Computed properties of Zr7TiN4 (Imm2)

This crystal was built from Hf2N (Pnnm) by replacing Hf by Zr, then replacing 12.5% of the Zr by Ti in an ordered pattern.

The geometry is from r2SCAN (our DFT code, 500 eV cutoff) under symmetry constraints. Single-point runs followed with LDA (VASP). Values from PBEsol (our DFT code) and the machine-learned potential PET-OMat-S follow a separate relaxation.

Computing times, on virtual CPUs of a shared AMD EPYC server
Method | k-points | One run
r2SCAN (our DFT code) | 7×7×7 | 2.5 min on 1 CPU
PBEsol (our DFT code) | 7×7×7 | 96 s on 1 CPU
LDA (VASP) | 7×7×7 | not given
PET-OMat-S | n/a | under 1 s on 1 CPU
PBEsol+DMFT (w2dynamics) | 6×6×6 | not given
One run is the wall time to compute the 12-atom cell from scratch, at fixed geometry with those k-points, plus any analysis of its bands, orbitals and charges, which differs between methods. DMFT's k-points and times are for primitive cells, which can have fewer atoms, and one run covers its bands and all the iterations of its loop.

The density of states is a broadened average over interpolated bands, and can be 20% or more from the value at the Fermi level itself.

data_Zr7TiN4
_symmetry_space_group_name_H-M 'Imm2'
_symmetry_Int_Tables_number 44
_cell_length_a 6.542
_cell_length_b 7.659
_cell_length_c 7.506
_cell_angle_alpha 90
_cell_angle_beta 90
_cell_angle_gamma 90
loop_
_atom_site_label
_atom_site_fract_x
_atom_site_fract_y
_atom_site_fract_z
N1 0 0 0.988
N2 0.5 0 0.0013
N3 0.2408 0 0.5086
Ti1 0 0 0.6985
Zr1 0 0.5 0.2038
Zr2 0 0 0.2962
Zr3 0.5 0 0.2976
Zr4 0.2524 0.2955 0.4993

Formation energy (eV/atom): r2SCAN gives −1.374, PBEsol gives −1.368, PET-OMat-S gives −1.292
Volume per atom (Å³): r2SCAN gives 15.67, PBEsol gives 15.27, PET-OMat-S gives 15.73
Bulk modulus (GPa): PBEsol gives 189
Density of states within 0.4 eV of E_F (states/eV per atom): r2SCAN gives 0.47, PBEsol gives 0.53, LDA gives 0.55
Shear modulus (GPa): PBEsol gives 88
Debye temperature from elasticity (K): PBEsol gives 483

It has no band gap in r2SCAN, and the states at the Fermi level are mainly Zr d. Dynamical mean-field theory (PBEsol+DMFT in w2dynamics; U = 4.6 eV and J = 0.57 eV on Ti d; a static U of 6 eV on N p) describes the paramagnet at 600 K. Such results depend on U and J, and some true Mott insulators stay metals. The paramagnet is a Fermi liquid. It has a mass enhancement of 1.0 and no large unscreened d moment.

At 0 K, r2SCAN finds no imaginary vibration at the zone centre, though PET-OMat-S finds it unstable, with imaginary vibration at the zone centre (down to 63i cm⁻¹). Its r2SCAN energy of mixing from Zr2N and Ti2N in the P42/mnm structure is +27 meV/atom.